Relaxed structures: TiTa3Si2

Biaxial strain was applied to TiTa3Si2 in the (001) plane. Positive strain is tensile. Indices refer to the conventional cell of the ordered crystal (Fmm2). On the tetragonal axes of the simpler crystal in which Ti and Ta aren't told apart, (001) is of the type {110}. The atoms and the rest of the lattice relaxed, so that the only stress is the imposed one.

TiTa3Si2 (Fmm2), relaxed in HSEsol:
{"group": "Fmm2", "cell": {"a": 4.99, "b": 8.656, "c": 8.624}, "sites": [["Si", "8b", 0.25, 0.25, 0.0891], ["Ta", "4a", 0, 0, 0.6802], ["Ta", "8c", 0, 0.1605, 0.34], ["Ti", "4a", 0, 0, 0.0058]]}

TiTa3Si2 (Fmm2), +0.5% biaxial strain in the (001) plane, relaxed in r2SCAN:
{"group": "Fmm2", "cell": {"a": 5.04, "b": 8.774, "c": 8.655}, "sites": [["Si", "8b", 0.25, 0.25, 0.0894], ["Ta", "4a", 0, 0, 0.6797], ["Ta", "8c", 0, 0.1598, 0.3401], ["Ti", "4a", 0, 0, 0.0054]]}

TiTa3Si2 (Fmm2), +0.5% biaxial strain in the (001) plane, relaxed in PBEsol:
{"group": "Fmm2", "cell": {"a": 5.027, "b": 8.721, "c": 8.61}, "sites": [["Si", "8b", 0.25, 0.25, 0.0893], ["Ta", "4a", 0, 0, 0.6805], ["Ta", "8c", 0, 0.1594, 0.34], ["Ti", "4a", 0, 0, 0.0053]]}

TiTa3Si2 (Fmm2), +0.5% biaxial strain in the (001) plane, relaxed in HSE06:
{"group": "Fmm2", "cell": {"a": 5.044, "b": 8.755, "c": 8.65}, "sites": [["Si", "8b", 0.25, 0.25, 0.0893], ["Ta", "4a", 0, 0, 0.6795], ["Ta", "8c", 0, 0.1602, 0.34], ["Ti", "4a", 0, 0, 0.0061]]}

TiTa3Si2 (Fmm2), +0.5% biaxial strain in the (001) plane, relaxed in HSEsol:
{"group": "Fmm2", "cell": {"a": 5.014, "b": 8.7, "c": 8.6}, "sites": [["Si", "8b", 0.25, 0.25, 0.0892], ["Ta", "4a", 0, 0, 0.6798], ["Ta", "8c", 0, 0.1601, 0.34], ["Ti", "4a", 0, 0, 0.0061]]}

TiTa3Si2 (Fmm2), +1% biaxial strain in the (001) plane, relaxed in r2SCAN:
{"group": "Fmm2", "cell": {"a": 5.065, "b": 8.817, "c": 8.63}, "sites": [["Si", "8b", 0.25, 0.25, 0.0895], ["Ta", "4a", 0, 0, 0.6792], ["Ta", "8c", 0, 0.1595, 0.3402], ["Ti", "4a", 0, 0, 0.0057]]}

TiTa3Si2 (Fmm2), +1% biaxial strain in the (001) plane, relaxed in PBEsol:
{"group": "Fmm2", "cell": {"a": 5.052, "b": 8.764, "c": 8.584}, "sites": [["Si", "8b", 0.25, 0.25, 0.0893], ["Ta", "4a", 0, 0, 0.6799], ["Ta", "8c", 0, 0.1591, 0.34], ["Ti", "4a", 0, 0, 0.0056]]}

TiTa3Si2 (Fmm2), +1% biaxial strain in the (001) plane, relaxed in HSE06:
{"group": "Fmm2", "cell": {"a": 5.069, "b": 8.798, "c": 8.626}, "sites": [["Si", "8b", 0.25, 0.25, 0.0894], ["Ta", "4a", 0, 0, 0.6791], ["Ta", "8c", 0, 0.1598, 0.3401], ["Ti", "4a", 0, 0, 0.0063]]}

TiTa3Si2 (Fmm2), +1% biaxial strain in the (001) plane, relaxed in HSEsol:
{"group": "Fmm2", "cell": {"a": 5.039, "b": 8.743, "c": 8.575}, "sites": [["Si", "8b", 0.25, 0.25, 0.0893], ["Ta", "4a", 0, 0, 0.6794], ["Ta", "8c", 0, 0.1597, 0.34], ["Ti", "4a", 0, 0, 0.0063]]}

TiTa3Si2 (Fmm2), +1.5% biaxial strain in the (001) plane, relaxed in r2SCAN:
{"group": "Fmm2", "cell": {"a": 5.09, "b": 8.861, "c": 8.605}, "sites": [["Si", "8b", 0.25, 0.25, 0.0896], ["Ta", "4a", 0, 0, 0.6787], ["Ta", "8c", 0, 0.1591, 0.3402], ["Ti", "4a", 0, 0, 0.006]]}

TiTa3Si2 (Fmm2), +1.5% biaxial strain in the (001) plane, relaxed in PBEsol:
{"group": "Fmm2", "cell": {"a": 5.077, "b": 8.808, "c": 8.558}, "sites": [["Si", "8b", 0.25, 0.25, 0.0894], ["Ta", "4a", 0, 0, 0.6794], ["Ta", "8c", 0, 0.1587, 0.3401], ["Ti", "4a", 0, 0, 0.0059]]}

TiTa3Si2 (Fmm2), +1.5% biaxial strain in the (001) plane, relaxed in HSE06:
{"group": "Fmm2", "cell": {"a": 5.094, "b": 8.842, "c": 8.601}, "sites": [["Si", "8b", 0.25, 0.25, 0.0894], ["Ta", "4a", 0, 0, 0.6786], ["Ta", "8c", 0, 0.1594, 0.3401], ["Ti", "4a", 0, 0, 0.0066]]}

TiTa3Si2 (Fmm2), +1.5% biaxial strain in the (001) plane, relaxed in HSEsol:
{"group": "Fmm2", "cell": {"a": 5.064, "b": 8.786, "c": 8.551}, "sites": [["Si", "8b", 0.25, 0.25, 0.0894], ["Ta", "4a", 0, 0, 0.6789], ["Ta", "8c", 0, 0.1593, 0.3401], ["Ti", "4a", 0, 0, 0.0065]]}

TiTa3Si2 (Fmm2), +1.5% biaxial strain in the (001) plane, other dimensions held, relaxed in r2SCAN:
{"group": "Fmm2", "cell": {"a": 5.09, "b": 8.861, "c": 8.681}, "sites": [["Si", "8b", 0.25, 0.25, 0.0896], ["Ta", "4a", 0, 0, 0.679], ["Ta", "8c", 0, 0.1596, 0.3402], ["Ti", "4a", 0, 0, 0.0058]]}

TiTa3Si2 (Fmm2), +1.5% biaxial strain in the (001) plane, other dimensions held, relaxed in PBEsol:
{"group": "Fmm2", "cell": {"a": 5.077, "b": 8.808, "c": 8.637}, "sites": [["Si", "8b", 0.25, 0.25, 0.0894], ["Ta", "4a", 0, 0, 0.6797], ["Ta", "8c", 0, 0.1592, 0.3401], ["Ti", "4a", 0, 0, 0.0057]]}

TiTa3Si2 (Fmm2), +1.5% biaxial strain in the (001) plane, other dimensions held, relaxed in HSE06:
{"group": "Fmm2", "cell": {"a": 5.094, "b": 8.842, "c": 8.675}, "sites": [["Si", "8b", 0.25, 0.25, 0.0894], ["Ta", "4a", 0, 0, 0.6788], ["Ta", "8c", 0, 0.16, 0.3401], ["Ti", "4a", 0, 0, 0.0064]]}

TiTa3Si2 (Fmm2), +1.5% biaxial strain in the (001) plane, other dimensions held, relaxed in HSEsol:
{"group": "Fmm2", "cell": {"a": 5.064, "b": 8.786, "c": 8.625}, "sites": [["Si", "8b", 0.25, 0.25, 0.0894], ["Ta", "4a", 0, 0, 0.6791], ["Ta", "8c", 0, 0.1599, 0.3401], ["Ti", "4a", 0, 0, 0.0064]]}
